Computed properties of HfZrVN3 (Imm2)

This crystal was built from HfZrCrN3 (Imm2; itself made from Zr2CrN3 by substitution) by replacing Cr by V.

How was it computed?
PBEsol: plane-wave DFT (VASP), gave the structure
MACE-MPA-0: machine-learned potential, relaxed for itself

Computing times, on virtual CPUs of a shared server
Method | k-points | One run
PBEsol (VASP) | 11×11×11 | 2.4 min on 4 CPUs
MACE-MPA-0 | n/a | under 1 s on 1 CPU
One run is the wall time to compute the 6-atom cell from scratch, at fixed geometry with those k-points, plus any analysis of its bands, orbitals and charges, which differs between methods.

A machine-learned potential finds that this structure, once disturbed, distorts and gains at least 25 meV per atom. The density of states is a broadened average over interpolated bands, and can be 20% or more from the value at the Fermi level itself.

Where are the atoms?
data_HfZrVN3
_symmetry_space_group_name_H-M 'Imm2'
_symmetry_Int_Tables_number 44
_cell_length_a 3.032
_cell_length_b 3.626
_cell_length_c 11.939
_cell_angle_alpha 90
_cell_angle_beta 90
_cell_angle_gamma 90
loop_
_atom_site_label
_atom_site_fract_x
_atom_site_fract_y
_atom_site_fract_z
N1 0 0.5 0.003
N2 0 0 0.168
N3 0 0 0.8304
V1 0 0 0.9989
Zr1 0 0 0.3493
Hf1 0 0 0.6504

What does the calculation predict?
Formation energy (eV/atom): PBEsol gives −1.547, MACE-MPA-0 gives −1.362
Volume per atom (Å³): PBEsol gives 10.94, MACE-MPA-0 gives 11.20
Bulk modulus (GPa): MACE-MPA-0 gives 242
Density of states at E_F (states/eV per atom): PBEsol gives 0.40

It has no band gap in PBEsol.

What is known of its stability?
At 0 K, MACE-MPA-0 finds it unstable, with imaginary vibration in a supercell of 24 atoms (down to 121i cm⁻¹).